Relaxed structures: In2AlN3

In In2AlN3, every In atom was replaced by B or Ga. Each began in the structure of In2AlN3, and the atoms and the lattice relaxed within its symmetry.

In2AlN3 (I-4m2), relaxed in optB86b-vdW (VASP):
{"group": "I-4m2", "cell": {"a": 3.384, "c": 14.506}, "sites": [["Al", "2b", 0, 0, 0.5], ["In", "4e", 0, 0, 0.1585], ["N", "2d", 0, 0.5, 0.75], ["N", "4f", 0, 0.5, 0.0656]]}

In2AlN3 (I-4m2), relaxed in rSCAN (GPAW):
{"group": "I-4m2", "cell": {"a": 3.364, "c": 14.421}, "sites": [["Al", "2b", 0, 0, 0.5], ["In", "4e", 0, 0, 0.1586], ["N", "2d", 0, 0.5, 0.75], ["N", "4f", 0, 0.5, 0.0662]]}

B2AlN3 (I-4m2), relaxed in optB86b-vdW (VASP):
{"group": "I-4m2", "cell": {"a": 2.718, "c": 11.947}, "sites": [["Al", "2b", 0, 0, 0.5], ["B", "4e", 0, 0, 0.1757], ["N", "2d", 0, 0.5, 0.75], ["N", "4f", 0, 0.5, 0.1027]]}

B2AlN3 (I-4m2), relaxed in rSCAN (GPAW):
{"group": "I-4m2", "cell": {"a": 2.706, "c": 11.88}, "sites": [["Al", "2b", 0, 0, 0.5], ["B", "4e", 0, 0, 0.1757], ["N", "2d", 0, 0.5, 0.75], ["N", "4f", 0, 0.5, 0.1025]]}

Ga2AlN3 (I-4m2), relaxed in optB86b-vdW (VASP):
{"group": "I-4m2", "cell": {"a": 3.169, "c": 13.401}, "sites": [["Al", "2b", 0, 0, 0.5], ["Ga", "4e", 0, 0, 0.1647], ["N", "2d", 0, 0.5, 0.75], ["N", "4f", 0, 0.5, 0.0787]]}

Ga2AlN3 (I-4m2), relaxed in rSCAN (GPAW):
{"group": "I-4m2", "cell": {"a": 3.172, "c": 13.425}, "sites": [["Al", "2b", 0, 0, 0.5], ["Ga", "4e", 0, 0, 0.1643], ["N", "2d", 0, 0.5, 0.75], ["N", "4f", 0, 0.5, 0.0775]]}

Ga2AlN3 (I-4m2), held on the lattice of In2AlN3, relaxed in optB86b-vdW (VASP):
{"group": "I-4m2", "cell": {"a": 3.384, "c": 14.506}, "sites": [["Al", "2b", 0, 0, 0.5], ["Ga", "4e", 0, 0, 0.1648], ["N", "2d", 0, 0.5, 0.75], ["N", "4f", 0, 0.5, 0.0783]]}

Ga2AlN3 (I-4m2), held on the lattice of In2AlN3, relaxed in rSCAN (GPAW):
{"group": "I-4m2", "cell": {"a": 3.364, "c": 14.421}, "sites": [["Al", "2b", 0, 0, 0.5], ["Ga", "4e", 0, 0, 0.1648], ["N", "2d", 0, 0.5, 0.75], ["N", "4f", 0, 0.5, 0.0783]]}
